Relaxed structures: NbMoS4

In NbMoS4, one Mo atom in 4 was replaced by Fe, Sb or Bi. All runs used one cell of 24 atoms, in which the atoms and the lattice relaxed.

Fe substituting for Mo in NbMoS4 (P-6m2), 1 in 4, spin-polarized, relaxed in PBE+D3(BJ) (VASP):
{"group": "P-6m2", "cell": {"a": 6.445, "c": 11.813}, "sites": [["Fe", "1b", 0, 0, 0.5], ["Mo", "3k", 0.5014, 0.0027, 0.5], ["Nb", "1e", "2/3", "1/3", 0], ["Nb", "3j", 0.1671, 0.3342, 0], ["S", "2g", 0, 0, 0.1339], ["S", "2i", "2/3", "1/3", 0.3687], ["S", "6n", 0.0003, 0.5001, 0.1351], ["S", "6n", 0.1602, 0.3204, 0.3752]]}
